Relaxed structures: Bi2FeAlO6

In Bi2FeAlO6, every Fe atom was replaced by Sc, Ti or Ru. Each began in the structure of Bi2FeAlO6, and the atoms and the lattice relaxed within its symmetry.

Bi2ScAlO6 (R3), held on the lattice of Bi2FeAlO6, relaxed in PBEsol (VASP):
{"group": "R3", "cell": {"a": 5.474, "c": 13.556}, "sites": [["Al", "3a", 0, 0, 0.7161], ["Bi", "3a", 0, 0, 0.491], ["Bi", "3a", 0, 0, 0.9923], ["O", "9b", 0.0003, 0.5674, 0.4525], ["O", "9b", 0.112, 0.3629, 0.2923], ["Sc", "3a", 0, 0, 0.22]]}
